Relaxed structures: W4S3Se5

One point defect at a time was put into W4S3Se5: W vacancy (site 1 of 4); Se-on-W antisite (site 1 of 4); W vacancy (site 2 of 4). The perfect cell has 36 atoms. Its lattice was held, and the atoms relaxed.

A neutral W vacancy (site 1 of 4) in W4S3Se5 (P3m1), 36-atom cell, spin-polarized, relaxed in PBE+D3(BJ) (GPAW):
{"group": "P31m", "cell": {"a": 5.592, "c": 25.075}, "sites": [["S", "1a", 0, 0, 0.9445], ["S", "2b", "1/3", "2/3", 0.9446], ["S", "3c", 0, 0.3333, 0.1838], ["S", "3c", 0, 0.3333, 0.0602], ["Se", "1a", 0, 0, 0.303], ["Se", "1a", 0, 0, 0.4385], ["Se", "1a", 0, 0, 0.8151], ["Se", "2b", "1/3", "2/3", 0.3028], ["Se", "2b", "1/3", "2/3", 0.439], ["Se", "2b", "1/3", "2/3", 0.8147], ["Se", "3c", 0, 0.3213, 0.6923], ["Se", "3c", 0, 0.3216, 0.5601], ["W", "1a", 0, 0, 0.122], ["W", "2b", "1/3", "2/3", 0.122], ["W", "2b", "1/3", "2/3", 0.626], ["W", "3c", 0, 0.334, 0.8834], ["W", "3c", 0, 0.3342, 0.3708]]}

A neutral Se-on-W antisite (site 1 of 4) in W4S3Se5 (P3m1), 36-atom cell, spin-polarized, relaxed in PBE+D3(BJ) (GPAW):
36
Lattice="4.8428 2.796 0 0 -5.592 0 0 0 -25.0746" pbc="T T T"
S 1.584 -2.781 -23.696
S 4.812 -2.781 -23.695
S 3.198 0.015 -23.696
W 1.584 -4.645 -22.16
W 3.198 -1.849 -22.158
W 4.812 0.947 -22.16
Se 1.584 -2.78 -20.446
Se 4.813 -2.782 -20.443
Se 3.197 0.014 -20.446
Se 1.697 -4.528 -17.456
Se 3.17 -1.833 -17.493
Se 4.768 0.79 -17.456
W 1.656 -2.701 -15.697
Se 0.503 -0.293 -15.687
W 3.165 -0.088 -15.697
Se 1.701 -4.526 -13.934
Se 3.172 -1.834 -13.903
Se 4.767 0.786 -13.934
Se 1.589 -2.782 -10.961
Se 4.818 -2.784 -10.964
Se 3.202 0.011 -10.961
W 1.588 -4.648 -9.258
W 3.203 -1.852 -9.26
W 4.817 0.945 -9.258
Se 1.589 -2.784 -7.554
Se 4.817 -2.784 -7.554
Se 3.203 0.012 -7.554
S 1.587 -4.647 -4.61
S 3.201 -1.851 -4.609
S 4.815 0.945 -4.61
W 1.587 -2.783 -3.061
W 4.815 -2.783 -3.061
W 3.201 0.013 -3.061
S 1.587 -4.647 -1.511
S 3.201 -1.851 -1.511
S 4.815 0.945 -1.511

A neutral W vacancy (site 2 of 4) in W4S3Se5 (P3m1), 36-atom cell, relaxed in PBE+D3(BJ) (GPAW):
{"group": "P31m", "cell": {"a": 5.592, "c": 25.075}, "sites": [["S", "1a", 0, 0, 0.0599], ["S", "1a", 0, 0, 0.1834], ["S", "2b", "1/3", "2/3", 0.0598], ["S", "2b", "1/3", "2/3", 0.1835], ["S", "3c", 0, 0.6599, 0.9449], ["Se", "1a", 0, 0, 0.5577], ["Se", "1a", 0, 0, 0.6936], ["Se", "2b", "1/3", "2/3", 0.5576], ["Se", "2b", "1/3", "2/3", 0.6937], ["Se", "3c", 0, 0.6667, 0.3018], ["Se", "3c", 0, 0.6667, 0.4376], ["Se", "3c", 0, 0.6695, 0.8178], ["W", "1a", 0, 0, 0.3697], ["W", "2b", "1/3", "2/3", 0.3697], ["W", "2b", "1/3", "2/3", 0.8879], ["W", "3c", 0, 0.6662, 0.6256], ["W", "3c", 0, 0.6664, 0.1217]]}
